Relaxed structures from a DFT study of Zr on Si's site in Si3N4 (P31c)

They can include metastable forms and reference structures, such as a clean host or a free molecule. Learned potentials proposed many of the starting structures, and made any amorphous part.

A periodic cell (N48Si35Zr, charge +1, net moment 1 μB), relaxed in HSE06:
84
Lattice="3.8763 -6.7139 5.6197 -7.7525 0 5.6197 -3.8763 -6.7139 -5.6197" pbc="T T T"
N -3.861 -6.675 -4.008
N -2.651 -8.836 -2.641
N -6.345 -6.686 -2.577
N -2.682 -4.527 -2.617
N -1.692 -11.246 -1.438
N -8.784 -6.352 -1.256
N -1.173 -6.44 -1.319
N -4.86 -9.435 -1.184
Si -3.474 -8.335 -1.218
N -3.922 -6.676 -1.2
Si -2.641 -5.524 -1.213
N -5.596 -4.387 -1.174
N -1.143 -2.613 -1.248
Si -5.538 -6.123 -1.148
Si -6.155 -9.582 0.013
Si -0.89 -7.554 -0.041
Si -7.983 -7.261 -0.004
Si -2.278 -2.884 0.028
N -2.395 -8.567 0.142
Si -5.197 -3.255 0.068
Zr -2.904 -10.93 0.245
N -6.339 -6.754 0.219
N -2.695 -4.556 0.216
N -5.517 -9.014 1.537
N -8.774 -7.009 1.521
Si 0.24 -11.65 1.609
N -1.29 -10.908 1.616
Si -10.304 -7.808 1.606
Si -5.524 -7.274 1.645
N -1.115 -6.957 1.57
N -5.026 -4.083 1.579
N -1.663 -2.272 1.554
Si -2.604 -7.789 1.723
N -3.912 -6.68 1.68
Si -3.553 -4.989 1.665
Si -1.61 -0.529 1.652
N 0.038 -4.474 2.422
N -3.851 -11.166 2.451
N -7.753 -4.517 2.575
Si -4.105 -12.869 2.835
Si -5.214 -10.136 2.827
Si -7.997 -6.199 2.843
Si -0.191 -6.155 2.762
Si -6.183 -3.859 2.844
Si 1.614 -3.818 2.756
Si -9.079 -3.462 2.85
Si -1.278 -3.436 2.799
Si -2.262 -10.515 2.933
N -6.486 -11.294 3.016
N 1.39 -6.832 2.976
N -6.35 -6.716 3.027
N -2.591 -4.558 3.032
N -6.521 -2.161 3.037
N -2.645 -8.835 3.062
Si 2.284 -6.214 4.321
N -4.925 -9.393 4.359
N -3.829 -6.697 4.448
N -0.948 -6.307 4.368
Si -5.495 -6.199 4.426
Si -2.531 -5.557 4.447
N -5.561 -4.455 4.371
Si -6.463 -12.258 4.457
Si -3.52 -8.398 4.486
Si -7.406 -1.719 4.454
N 0.03 -8.932 5.342
N -3.841 -2.233 5.273
N -7.118 -8.231 5.378
Si -0.226 -7.265 5.63
Si -5.193 -3.28 5.592
Si -6.056 -9.571 5.652
N -6.264 -7.056 5.741
N -6.642 -11.179 5.794
N 1.41 -6.615 5.833
N -2.609 -4.562 5.849
N -6.458 -2.108 5.82
N -2.574 -8.785 5.857
N -5.003 -4.099 7.102
N -5.401 -9.09 7.172
N -1.02 -6.99 7.165
Si -2.545 -7.828 7.294
Si -5.466 -7.382 7.258
N -3.866 -6.705 7.274
Si -3.542 -5.007 7.255
N -3.844 -6.739 10.058

A periodic cell (N48Si35Zr, charge -2, net moment 2 μB), relaxed in HSE06:
84
Lattice="3.8763 -6.7139 5.6197 -7.7525 0 5.6197 -3.8763 -6.7139 -5.6197" pbc="T T T"
Si -5.467 -7.035 -3.975
N -3.734 -6.824 -4.008
N -2.632 -8.896 -2.584
N -2.605 -4.566 -2.603
N -6.416 -6.81 -2.506
N -5.017 -9.319 -1.296
N -8.813 -6.389 -1.257
N -1.036 -6.342 -1.28
N -5.624 -4.358 -1.266
N -1.154 -2.614 -1.279
Si -3.563 -8.362 -1.199
N -3.9 -6.644 -1.231
Si -5.538 -6.091 -1.191
Si -2.572 -5.536 -1.165
Si -6.147 -9.576 -0.011
Si -7.954 -7.252 -0.014
Si -0.207 -7.184 -0.008
Si -5.251 -3.253 -0.017
Si -2.302 -2.807 0.03
Zr -1.26 -10.119 0.201
N -2.747 -8.661 0.219
N -6.324 -6.702 0.226
N -2.674 -4.52 0.22
N -5.569 -9.002 1.54
N -8.728 -7.052 1.538
N -1.06 -6.98 1.511
N -5.042 -4.056 1.518
N -1.676 -2.218 1.533
Si -10.235 -7.923 1.637
Si -2.598 -7.799 1.648
Si -5.506 -7.26 1.647
Si -3.567 -4.962 1.641
Si 0.334 -11.822 1.687
N -1.353 -11.693 1.742
N -3.901 -6.641 1.682
N -0.027 -4.476 2.444
N -3.884 -11.189 2.496
N -7.748 -4.464 2.481
Si -2.262 -10.54 2.727
Si -4.109 -12.872 2.83
Si -5.205 -10.146 2.813
Si -0.242 -6.162 2.79
Si -7.973 -6.15 2.812
Si 1.561 -3.873 2.767
Si -6.18 -3.81 2.783
Si -9.091 -3.413 2.798
Si -1.346 -3.381 2.767
N -6.503 -11.302 3.016
N -2.718 -8.808 3.039
N 1.343 -6.833 2.984
N -6.331 -6.666 3.038
N -2.63 -4.553 3.022
N -6.55 -2.131 3.014
N 2.196 -4.596 4.139
N -1.041 -6.388 4.334
N -5.53 -4.375 4.293
Si -6.483 -12.302 4.438
N -5.009 -9.355 4.354
Si 2.217 -6.246 4.357
Si -2.561 -5.558 4.437
Si -3.571 -8.396 4.455
N -3.879 -6.683 4.477
Si -5.498 -6.099 4.45
Si -7.422 -1.72 4.458
N -7.599 -8.766 5.19
N -0.026 -8.945 5.299
N -3.841 -2.218 5.282
Si -6.181 -9.568 5.614
Si -0.24 -7.266 5.611
Si -5.172 -3.272 5.574
N -6.659 -11.257 5.807
N -2.634 -8.79 5.841
N 1.409 -6.811 5.759
N -2.662 -4.548 5.829
N -6.454 -2.151 5.806
N -6.324 -6.595 5.864
N -5.497 -9.017 7.117
N -1.043 -6.995 7.149
N -5.026 -4.079 7.099
Si -5.516 -7.282 7.227
Si -2.569 -7.811 7.261
N -3.886 -6.688 7.272
Si -3.564 -4.988 7.255
N -3.879 -6.757 10.053

A periodic cell (N48Si35Zr, charge +2), relaxed in DD-RSH-CAM:
84
Lattice="3.8763 -6.7139 5.6197 -7.7525 0 5.6197 -3.8763 -6.7139 -5.6197" pbc="T T T"
N -3.862 -6.676 -4.006
N -2.67 -8.843 -2.648
N -6.335 -6.67 -2.575
N -2.661 -4.531 -2.615
N -1.801 -11.247 -1.392
N -1.179 -6.453 -1.323
N -8.776 -6.347 -1.258
N -4.864 -9.429 -1.198
Si -3.503 -8.309 -1.246
N -3.92 -6.662 -1.199
Si -2.632 -5.518 -1.207
N -5.592 -4.39 -1.15
N -1.151 -2.596 -1.248
Si -5.539 -6.126 -1.135
Si -6.159 -9.59 0.007
Si -0.863 -7.543 -0.046
Si -7.983 -7.264 0.003
Si -2.283 -2.878 0.027
N -2.403 -8.592 0.123
Si -5.19 -3.244 0.087
N -6.336 -6.771 0.218
N -2.704 -4.548 0.213
Zr -2.749 -10.81 0.3
N -5.472 -9.029 1.516
N -8.778 -7.003 1.521
Si 0.287 -11.669 1.617
N -1.265 -10.904 1.649
Si -10.302 -7.809 1.6
Si -5.517 -7.282 1.643
N -1.115 -6.976 1.561
N -5.027 -4.08 1.589
N -1.666 -2.269 1.553
Si -2.604 -7.778 1.728
N -3.907 -6.683 1.667
Si -3.559 -4.986 1.662
Si -1.611 -0.533 1.659
N -3.822 -11.18 2.405
N 0.015 -4.485 2.414
N -7.749 -4.516 2.597
Si 1.57 -3.823 2.727
Si -4.103 -12.886 2.832
Si -5.204 -10.149 2.812
Si -7.993 -6.196 2.841
Si -0.207 -6.162 2.764
Si -1.295 -3.442 2.793
Si -6.182 -3.855 2.856
Si -9.067 -3.454 2.853
N -6.475 -11.303 3.004
Si -2.258 -10.524 2.983
N -2.652 -8.851 3.045
N 1.391 -6.807 2.965
N -6.347 -6.719 3.018
N -2.593 -4.569 3.026
N -6.536 -2.159 3.034
N -4.912 -9.416 4.346
Si 2.257 -6.24 4.332
N -3.834 -6.708 4.436
N -0.971 -6.334 4.352
Si -5.496 -6.203 4.419
Si -2.539 -5.565 4.441
N -5.56 -4.457 4.38
Si -6.457 -12.259 4.45
Si -3.519 -8.402 4.481
Si -7.41 -1.71 4.452
N -3.844 -2.236 5.301
N 0.031 -8.92 5.36
N -7.106 -8.238 5.37
Si -6.043 -9.573 5.646
Si -0.242 -7.254 5.632
Si -5.195 -3.284 5.603
N -6.261 -7.063 5.736
N -6.651 -11.176 5.785
N -2.57 -8.779 5.85
N -2.63 -4.563 5.837
N -6.454 -2.099 5.813
N 1.396 -6.584 5.853
N -5.009 -4.104 7.126
N -5.404 -9.091 7.171
N -1.027 -6.991 7.168
Si -3.541 -5.016 7.247
Si -2.551 -7.83 7.29
Si -5.465 -7.383 7.252
N -3.87 -6.708 7.269
N -3.86 -6.721 10.055

A periodic cell (N48Si35Zr, charge +1, net moment 1 μB), relaxed in DD-RSH-CAM:
84
Lattice="3.8763 -6.7139 5.6197 -7.7525 0 5.6197 -3.8763 -6.7139 -5.6197" pbc="T T T"
N -3.859 -6.678 -4.011
N -2.662 -8.842 -2.646
N -6.342 -6.676 -2.581
N -2.669 -4.536 -2.62
N -1.71 -11.26 -1.45
N -8.783 -6.353 -1.254
N -1.174 -6.441 -1.318
N -4.863 -9.432 -1.186
Si -3.477 -8.331 -1.221
N -3.922 -6.673 -1.205
Si -2.641 -5.525 -1.214
N -5.597 -4.385 -1.168
N -1.145 -2.611 -1.247
Si -5.536 -6.122 -1.149
Si -6.154 -9.583 0.017
Si -0.887 -7.547 -0.037
Si -7.982 -7.262 0
Si -2.281 -2.883 0.029
N -2.396 -8.553 0.138
Si -5.197 -3.252 0.072
N -6.336 -6.763 0.213
N -2.705 -4.553 0.211
Zr -2.87 -10.93 0.264
N -5.518 -9.015 1.54
N -8.773 -7.009 1.524
Si 0.248 -11.655 1.612
N -1.281 -10.914 1.639
Si -10.303 -7.811 1.605
Si -5.524 -7.274 1.644
N -1.118 -6.961 1.574
N -5.028 -4.081 1.581
N -1.663 -2.273 1.555
Si -2.608 -7.786 1.72
N -3.914 -6.679 1.677
Si -3.556 -4.989 1.662
Si -1.609 -0.53 1.651
N 0.031 -4.479 2.429
N -3.849 -11.166 2.461
N -7.752 -4.516 2.588
Si 1.604 -3.825 2.749
Si -4.104 -12.868 2.837
Si -5.211 -10.136 2.828
Si -7.997 -6.195 2.845
Si -0.193 -6.158 2.765
Si -6.184 -3.858 2.847
Si -1.28 -3.439 2.8
Si -2.264 -10.515 2.943
Si -9.077 -3.461 2.851
N -6.478 -11.301 3.01
N 1.39 -6.828 2.964
N -6.348 -6.706 3.021
N -2.587 -4.566 3.026
N -6.532 -2.163 3.031
N -2.657 -8.838 3.055
Si 2.28 -6.221 4.313
N -4.93 -9.388 4.358
N -3.827 -6.698 4.443
N -0.949 -6.313 4.369
Si -5.49 -6.199 4.421
Si -2.53 -5.558 4.445
N -5.558 -4.452 4.37
Si -6.464 -12.258 4.455
Si -3.521 -8.398 4.483
Si -7.407 -1.717 4.452
N -3.84 -2.233 5.289
N 0.029 -8.93 5.357
N -7.115 -8.22 5.384
Si -0.226 -7.264 5.635
Si -5.19 -3.28 5.595
Si -6.059 -9.565 5.652
N -6.249 -7.059 5.736
N -6.646 -11.174 5.79
N 1.412 -6.62 5.83
N -2.619 -4.56 5.843
N -6.451 -2.102 5.813
N -2.57 -8.778 5.852
N -5.005 -4.101 7.102
N -5.406 -9.091 7.173
N -1.019 -6.99 7.168
Si -2.545 -7.827 7.29
Si -5.463 -7.383 7.253
N -3.865 -6.706 7.271
Si -3.542 -5.008 7.252
N -3.847 -6.738 10.053

A periodic cell (N48Si35Zr), relaxed in DD-RSH-CAM:
84
Lattice="3.8763 -6.7139 5.6197 -7.7525 0 5.6197 -3.8763 -6.7139 -5.6197" pbc="T T T"
N -3.857 -6.753 -3.968
N -2.667 -8.9 -2.582
N -6.337 -6.681 -2.583
N -2.566 -4.616 -2.593
N -5.047 -9.335 -1.294
N -1.021 -6.37 -1.264
N -1.154 -2.628 -1.269
Si -3.604 -8.386 -1.186
N -3.889 -6.677 -1.196
N -8.797 -6.378 -1.248
Si -5.521 -6.118 -1.15
Si -2.554 -5.577 -1.153
N -5.63 -4.391 -1.182
Zr -1.285 -10.083 -0.068
Si -6.179 -9.588 0.002
Si -7.979 -7.255 0.014
Si -0.176 -7.172 0.008
Si -5.23 -3.254 0.04
Si -2.309 -2.882 0.009
N -2.752 -8.727 0.233
N -6.333 -6.749 0.227
N -2.691 -4.563 0.222
N -5.572 -9.021 1.543
N -1.052 -7.02 1.516
N -1.686 -2.315 1.537
Si -2.598 -7.803 1.649
N -8.78 -7.017 1.55
N -5.027 -4.067 1.554
Si -1.63 -0.578 1.649
Si 0.322 -11.77 1.712
Si -10.294 -7.865 1.652
Si -5.517 -7.285 1.659
N -3.904 -6.678 1.678
Si -3.573 -4.995 1.655
N -1.144 -10.931 1.76
N -3.877 -11.186 2.521
N -7.733 -4.473 2.504
N -0.037 -4.518 2.451
Si 1.531 -3.885 2.699
Si -4.104 -12.864 2.832
Si -5.221 -10.154 2.812
Si -0.243 -6.205 2.808
Si -7.972 -6.149 2.825
Si -6.173 -3.817 2.809
Si -1.354 -3.455 2.802
Si -9.071 -3.436 2.811
Si -2.324 -10.542 2.905
N -6.505 -11.313 3.019
N -2.669 -8.838 3.032
N 1.345 -6.867 3.003
N -6.33 -6.673 3.043
N -2.627 -4.604 3.031
N -6.553 -2.139 3.025
N 2.188 -4.627 4.072
N -4.981 -9.362 4.347
N -5.54 -4.381 4.32
Si -6.478 -12.307 4.442
N -1.03 -6.407 4.353
Si 2.221 -6.287 4.364
Si -3.542 -8.401 4.459
N -3.871 -6.706 4.468
Si -5.49 -6.106 4.455
Si -2.557 -5.583 4.458
Si -7.425 -1.727 4.461
N -7.57 -8.772 5.218
N -0.003 -8.948 5.335
N -3.866 -2.215 5.306
Si -6.131 -9.572 5.609
Si -0.23 -7.266 5.637
Si -5.198 -3.26 5.586
N -6.712 -11.237 5.803
N -2.61 -8.787 5.848
N 1.428 -6.762 5.823
N -2.674 -4.559 5.832
N -6.48 -2.12 5.835
N -6.302 -6.619 5.876
N -5.506 -9.042 7.13
N -5.033 -4.085 7.09
Si -5.503 -7.303 7.242
N -1.028 -7.003 7.171
Si -2.562 -7.816 7.278
N -3.882 -6.7 7.284
Si -3.572 -4.999 7.254
N -3.877 -6.761 10.068

A periodic cell (N48Si35Zr, charge -1, net moment 1 μB), relaxed in DD-RSH-CAM:
84
Lattice="3.8763 -6.7139 5.6197 -7.7525 0 5.6197 -3.8763 -6.7139 -5.6197" pbc="T T T"
N -3.866 -6.746 -3.988
N -2.698 -8.891 -2.622
N -6.341 -6.682 -2.585
N -2.542 -4.64 -2.61
N -5.048 -9.336 -1.308
N -8.796 -6.369 -1.257
N -1.017 -6.373 -1.269
N -1.154 -2.633 -1.278
Si -3.583 -8.401 -1.176
N -3.889 -6.68 -1.205
Si -5.518 -6.113 -1.156
Si -2.551 -5.584 -1.166
N -5.666 -4.389 -1.15
Zr -1.219 -10.213 -0.075
Si -6.174 -9.582 -0.011
Si -7.977 -7.247 0.002
Si -0.181 -7.201 -0.001
Si -5.237 -3.245 0.041
Si -2.314 -2.878 -0.004
N -2.758 -8.759 0.229
N -6.331 -6.748 0.222
N -2.695 -4.56 0.208
N -5.588 -9.018 1.539
N -8.779 -7.017 1.538
N -1.054 -7.023 1.505
N -1.697 -2.304 1.523
Si -10.306 -7.853 1.633
Si -2.595 -7.826 1.611
Si -3.571 -4.998 1.643
N -5.021 -4.058 1.552
Si -1.637 -0.564 1.638
Si 0.299 -11.761 1.702
Si -5.513 -7.282 1.653
N -3.901 -6.679 1.667
N -1.097 -10.87 1.87
N -0.055 -4.516 2.41
N -3.869 -11.173 2.522
N -7.728 -4.471 2.49
Si 1.51 -3.864 2.644
Si -4.1 -12.848 2.826
Si -5.216 -10.146 2.808
Si -0.239 -6.208 2.792
Si -7.977 -6.148 2.819
Si -6.174 -3.812 2.796
Si -9.072 -3.442 2.799
Si -1.357 -3.447 2.787
Si -2.315 -10.513 2.922
N -6.5 -11.308 3.01
N -2.678 -8.816 3.033
N 1.334 -6.887 3.015
N -6.33 -6.666 3.035
N -2.636 -4.593 3.022
N -6.554 -2.133 3.012
N 2.191 -4.626 3.952
N -4.971 -9.354 4.34
N -1.035 -6.395 4.342
N -5.545 -4.373 4.305
Si -6.48 -12.298 4.441
Si 2.23 -6.235 4.37
Si -2.56 -5.572 4.447
Si -7.432 -1.717 4.444
Si -3.545 -8.385 4.45
N -3.877 -6.69 4.466
Si -5.5 -6.101 4.457
N -7.55 -8.771 5.199
N -0.009 -8.941 5.327
N -3.86 -2.204 5.277
Si -6.13 -9.56 5.601
Si -0.234 -7.254 5.624
Si -5.194 -3.242 5.556
N -6.689 -11.228 5.803
N -2.61 -8.768 5.844
N 1.415 -6.741 5.819
N -2.675 -4.552 5.824
N -6.478 -2.106 5.811
N -6.307 -6.61 5.878
N -5.035 -4.062 7.048
N -5.494 -9.037 7.127
Si -5.514 -7.299 7.25
N -1.031 -6.99 7.164
Si -3.583 -4.983 7.25
Si -2.567 -7.798 7.271
N -3.89 -6.686 7.279
N -3.873 -6.756 10.052

A periodic cell (N48Si35Zr, charge -2), relaxed in DD-RSH-CAM:
84
Lattice="3.8763 -6.7139 5.6197 -7.7525 0 5.6197 -3.8763 -6.7139 -5.6197" pbc="T T T"
N -3.895 -6.782 -3.971
N -2.557 -4.695 -2.656
N -2.728 -8.88 -2.647
N -6.344 -6.7 -2.563
N -5.046 -9.354 -1.3
N -8.768 -6.366 -1.253
N -1.02 -6.388 -1.256
N -1.161 -2.662 -1.275
Si -3.577 -8.419 -1.176
N -3.896 -6.699 -1.191
Si -2.563 -5.597 -1.192
Si -5.521 -6.127 -1.144
N -5.695 -4.408 -1.132
Zr -1.178 -10.237 -0.074
Si -6.174 -9.591 -0.004
Si -7.971 -7.253 0.006
Si -0.174 -7.212 0.022
Si -2.328 -2.89 -0.007
Si -5.254 -3.266 0.052
N -2.743 -8.782 0.23
N -6.326 -6.762 0.239
N -2.708 -4.577 0.197
N -5.584 -9.026 1.546
N -8.782 -7.031 1.536
N -1.034 -7.036 1.535
N -1.722 -2.338 1.535
Si 0.221 -11.789 1.608
Si -10.321 -7.85 1.62
Si -2.576 -7.842 1.617
Si -3.571 -5.015 1.64
N -5.03 -4.083 1.559
Si -5.509 -7.292 1.669
N -3.894 -6.697 1.672
Si -1.66 -0.603 1.661
N -1.047 -10.749 1.934
N -0.07 -4.526 2.398
N -3.857 -11.177 2.52
N -7.739 -4.486 2.49
Si 1.486 -3.843 2.604
Si -4.094 -12.854 2.823
Si -5.205 -10.151 2.817
Si -7.991 -6.159 2.826
Si -0.186 -6.222 2.831
Si -6.186 -3.831 2.799
Si -9.105 -3.47 2.796
Si -1.365 -3.471 2.793
Si -2.306 -10.501 2.937
N -6.487 -11.311 3.01
N -2.694 -8.812 3.047
N -6.334 -6.674 3.049
N -2.65 -4.604 3.029
N -6.553 -2.154 3.012
N 1.384 -6.827 3.108
N 2.167 -4.534 3.914
N -4.966 -9.348 4.345
N -5.552 -4.383 4.307
N -1.041 -6.404 4.357
Si -7.446 -1.722 4.433
Si -6.452 -12.297 4.452
Si -3.549 -8.38 4.462
N -3.884 -6.689 4.479
Si -5.509 -6.11 4.482
Si -2.561 -5.581 4.454
Si 2.358 -6.028 4.641
N -7.533 -8.777 5.2
N -0.033 -8.973 5.324
N -3.856 -2.209 5.271
Si -5.196 -3.243 5.546
Si -6.109 -9.547 5.623
Si -0.242 -7.286 5.627
N -6.612 -11.21 5.803
N -2.675 -4.557 5.83
N -6.484 -2.118 5.803
N -2.618 -8.778 5.855
N 1.379 -6.809 5.87
N -6.306 -6.612 5.912
N -5.034 -4.06 7.033
N -5.497 -9.021 7.157
N -1.036 -7.006 7.174
Si -2.576 -7.804 7.284
Si -5.526 -7.274 7.335
N -3.885 -6.685 7.286
Si -3.586 -4.987 7.26
N -3.819 -6.764 10.043

A periodic cell (N48Si35Zr, charge -3, net moment 1 μB), relaxed in DD-RSH-CAM:
84
Lattice="3.8763 -6.7139 5.6197 -7.7525 0 5.6197 -3.8763 -6.7139 -5.6197" pbc="T T T"
Si -5.446 -6.966 -3.98
N -3.692 -6.859 -4.019
N -2.63 -8.912 -2.594
N -2.588 -4.594 -2.614
N -6.428 -6.827 -2.5
N -5.013 -9.323 -1.298
N -3.906 -6.642 -1.25
N -8.811 -6.388 -1.256
N -1.032 -6.351 -1.275
N -5.602 -4.337 -1.3
N -1.156 -2.616 -1.276
Si -3.56 -8.357 -1.21
Si -5.54 -6.065 -1.22
Si -2.575 -5.545 -1.169
Si -6.137 -9.571 -0.007
Si -7.939 -7.249 -0.02
Si -0.223 -7.196 0.013
Si -5.264 -3.25 -0.035
Si -2.309 -2.797 0.04
N -2.728 -8.628 0.191
N -6.314 -6.696 0.211
N -2.683 -4.516 0.206
Zr -1.269 -10.15 0.25
N -5.568 -8.995 1.543
N -8.703 -7.065 1.539
N -1.073 -6.973 1.525
N -5.05 -4.055 1.509
N -1.674 -2.226 1.535
Si -10.208 -7.944 1.634
Si -5.497 -7.25 1.637
Si -3.569 -4.965 1.627
Si 0.333 -11.858 1.683
N -1.355 -11.843 1.729
Si -2.602 -7.833 1.66
N -3.9 -6.634 1.667
N -3.853 -11.172 2.506
N -7.748 -4.465 2.498
N -0.031 -4.481 2.453
Si -2.182 -10.456 2.637
Si -4.094 -12.846 2.833
Si -5.166 -10.134 2.823
Si -7.971 -6.152 2.818
Si -0.249 -6.163 2.795
Si 1.557 -3.887 2.778
Si -6.181 -3.805 2.779
Si -9.095 -3.421 2.806
Si -1.349 -3.382 2.762
N -6.48 -11.304 3.007
N 1.343 -6.827 2.971
N -6.325 -6.65 3.032
N -2.632 -4.558 3.014
N -6.558 -2.131 3.01
N -2.833 -8.746 3.074
N 2.166 -4.61 4.151
N -1.046 -6.384 4.34
N -5.537 -4.365 4.293
Si -6.48 -12.301 4.432
N -5.039 -9.348 4.378
Si 2.21 -6.252 4.353
Si -2.568 -5.555 4.435
Si -3.616 -8.369 4.484
N -3.901 -6.651 4.509
Si -5.511 -6.086 4.454
Si -7.423 -1.72 4.459
N -0.036 -8.944 5.317
N -7.614 -8.778 5.252
N -3.833 -2.219 5.293
Si -6.196 -9.58 5.633
Si -0.243 -7.268 5.616
Si -5.161 -3.274 5.576
N 1.411 -6.853 5.737
N -6.659 -11.268 5.805
N -2.641 -8.778 5.846
N -2.668 -4.539 5.823
N -6.435 -2.153 5.792
N -6.332 -6.606 5.859
N -5.496 -9.021 7.127
N -5.024 -4.083 7.102
Si -5.518 -7.284 7.223
N -1.043 -6.983 7.154
Si -2.565 -7.804 7.264
N -3.887 -6.686 7.276
Si -3.555 -4.986 7.256
N -3.88 -6.757 10.044

A periodic cell (N48Si35Zr, charge -4), relaxed in DD-RSH-CAM:
84
Lattice="3.8763 -6.7139 5.6197 -7.7525 0 5.6197 -3.8763 -6.7139 -5.6197" pbc="T T T"
N -3.938 -6.713 -3.981
N -2.809 -8.818 -2.645
N -6.433 -6.674 -2.573
N -2.598 -4.643 -2.584
N -5.11 -9.341 -1.257
Si -3.627 -8.407 -1.172
N -3.946 -6.685 -1.177
N -8.833 -6.381 -1.2
N -1.048 -6.378 -1.231
Si -5.591 -6.139 -1.179
N -5.626 -4.403 -1.203
N -1.184 -2.678 -1.248
Si -2.602 -5.595 -1.146
Zr -1.256 -10.295 -0.432
Si -6.25 -9.623 0.035
Si -8.033 -7.245 0.014
Si -0.192 -7.226 0.036
Si -5.277 -3.288 0.038
Si -2.35 -2.868 0.028
N -2.712 -8.748 0.186
N -6.365 -6.754 0.244
N -2.723 -4.576 0.24
N -5.595 -9.04 1.563
Si -2.572 -7.851 1.601
Si -10.384 -7.83 1.612
N -8.823 -7.031 1.573
N -1.043 -7.02 1.552
N -5.069 -4.102 1.556
N -1.762 -2.333 1.581
Si 0.302 -11.735 1.654
N -1.06 -10.79 1.687
Si -5.536 -7.303 1.661
N -3.911 -6.715 1.676
Si -3.598 -5.026 1.67
Si -1.718 -0.577 1.687
N -3.694 -11.13 2.435
N -7.774 -4.494 2.509
N -0.135 -4.497 2.452
Si -4.318 -12.726 2.817
N -5.922 -11.7 2.763
Si -2.194 -10.498 2.843
Si -5.078 -10.197 2.764
Si -8.018 -6.174 2.843
Si -6.216 -3.831 2.815
Si -1.422 -3.459 2.84
Si -9.116 -3.449 2.824
Si -0.252 -6.162 2.851
Si 1.456 -3.866 2.85
N -2.641 -8.81 3.039
N -6.354 -6.676 3.049
N -6.603 -2.166 3.012
N 1.386 -6.674 3.066
N -2.701 -4.616 3.07
N -7.953 -11.205 3.583
Si -6.633 -12.204 4.336
N -4.974 -9.398 4.332
N -5.587 -4.389 4.321
Si -3.557 -8.415 4.444
N -1.072 -6.404 4.387
N -3.91 -6.724 4.477
Si -5.526 -6.114 4.487
Si 2.26 -6.043 4.548
Si -2.613 -5.574 4.533
Si -7.471 -1.725 4.457
N -7.553 -8.777 5.227
N -0.063 -9.004 5.298
N -3.924 -2.222 5.364
Si -6.146 -9.576 5.626
Si -0.257 -7.318 5.645
Si -5.267 -3.281 5.633
N -6.578 -11.25 5.85
N 1.382 -6.94 5.834
N -6.53 -2.115 5.819
N -2.658 -8.82 5.852
N -6.327 -6.62 5.903
N -2.804 -4.551 5.877
N -5.21 -4.116 7.083
N -5.543 -9.009 7.176
N -1.041 -7.094 7.159
Si -2.605 -7.809 7.277
Si -5.519 -7.245 7.314
N -3.901 -6.691 7.304
Si -3.689 -4.922 7.561
N -3.9 -6.815 10.106

A periodic cell (N48Si35Zr, charge +1, net moment 1 μB), relaxed in DD-RSH-CAM:
84
Lattice="3.8763 -6.7139 5.6197 -7.7525 0 5.6197 -3.8763 -6.7139 -5.6197" pbc="T T T"
N -3.856 -6.753 -3.826
N -2.648 -8.929 -2.58
N -6.368 -6.682 -2.578
N -2.549 -4.589 -2.589
N -5.053 -9.35 -1.305
N -3.886 -6.681 -1.321
N -1.004 -6.367 -1.273
N -1.146 -2.623 -1.264
Si -3.601 -8.446 -1.209
N -8.803 -6.375 -1.244
Si -5.573 -6.094 -1.164
Si -2.501 -5.546 -1.167
N -5.635 -4.382 -1.19
Zr -1.28 -10.076 -0.075
Si -6.181 -9.597 0.001
Si -7.98 -7.262 0.004
Si -0.165 -7.171 0.008
Si -5.235 -3.246 0.039
Si -2.313 -2.877 -0.002
N -2.751 -8.706 0.21
N -6.328 -6.752 0.214
N -2.695 -4.565 0.209
N -5.574 -9.022 1.537
N -8.77 -7.014 1.549
N -1.046 -7.022 1.51
N -1.689 -2.324 1.536
Si -2.591 -7.798 1.636
Si -5.517 -7.29 1.649
N -3.905 -6.674 1.598
Si -3.577 -4.989 1.646
N -5.026 -4.061 1.55
Si 0.327 -11.716 1.735
Si -10.247 -7.894 1.677
Si -1.678 -0.603 1.672
N -1.15 -10.924 1.762
N -0.035 -4.531 2.448
N -3.886 -11.18 2.519
N -7.722 -4.466 2.5
Si 1.537 -3.918 2.694
Si -4.134 -12.853 2.827
Si -5.229 -10.149 2.814
Si -0.241 -6.218 2.811
Si -7.95 -6.141 2.816
Si -6.164 -3.81 2.812
Si -1.357 -3.477 2.791
Si -9.044 -3.414 2.807
Si -2.338 -10.528 2.897
N -6.507 -11.316 3.03
N -2.679 -8.828 3.021
N 1.351 -6.869 3.013
N -6.316 -6.669 3.034
N -2.631 -4.617 3.022
N -6.555 -2.133 3.036
N 2.193 -4.639 4.078
N -4.981 -9.361 4.347
N -5.539 -4.379 4.321
N -1.03 -6.41 4.354
Si 2.218 -6.295 4.381
Si -6.477 -12.3 4.459
Si -3.544 -8.398 4.456
N -3.87 -6.705 4.451
Si -5.486 -6.104 4.454
Si -2.555 -5.587 4.456
Si -7.417 -1.729 4.479
N -7.563 -8.77 5.214
N -0.006 -8.947 5.333
N -3.865 -2.22 5.306
Si -6.123 -9.564 5.611
Si -0.24 -7.267 5.638
Si -5.193 -3.269 5.589
N -6.714 -11.234 5.821
N -2.613 -8.783 5.847
N 1.427 -6.77 5.841
N -2.673 -4.565 5.832
N -6.295 -6.619 5.876
N -6.473 -2.118 5.854
N -5.499 -9.033 7.129
N -5.027 -4.095 7.09
Si -5.501 -7.298 7.247
N -1.037 -7.004 7.17
Si -2.566 -7.818 7.282
N -3.881 -6.7 7.308
Si -3.565 -5.004 7.259
N -3.875 -6.76 10.156
